Relaxed structures: RbTbS2

In RbTbS2, one Rb atom in 7 was replaced by Ca or Cs. All runs used one cell of 28 atoms, in which the atoms and the lattice relaxed.

Cs substituting for Rb in RbTbS2 (R-3m), 1 in 7, spin-polarized, relaxed in PBEsol:
{"group": "R-3", "cell": {"a": 10.695, "c": 22.822}, "sites": [["Cs", "3a", 0, 0, 0], ["Rb", "18f", 0.0474, 0.8092, 0.6667], ["S", "6c", 0, 0, 0.2311], ["S", "18f", 0.0468, 0.8093, 0.4356], ["S", "18f", 0.0483, 0.8082, 0.8964], ["Tb", "3b", 0, 0, 0.5], ["Tb", "18f", 0.0486, 0.8102, 0.1669]]}
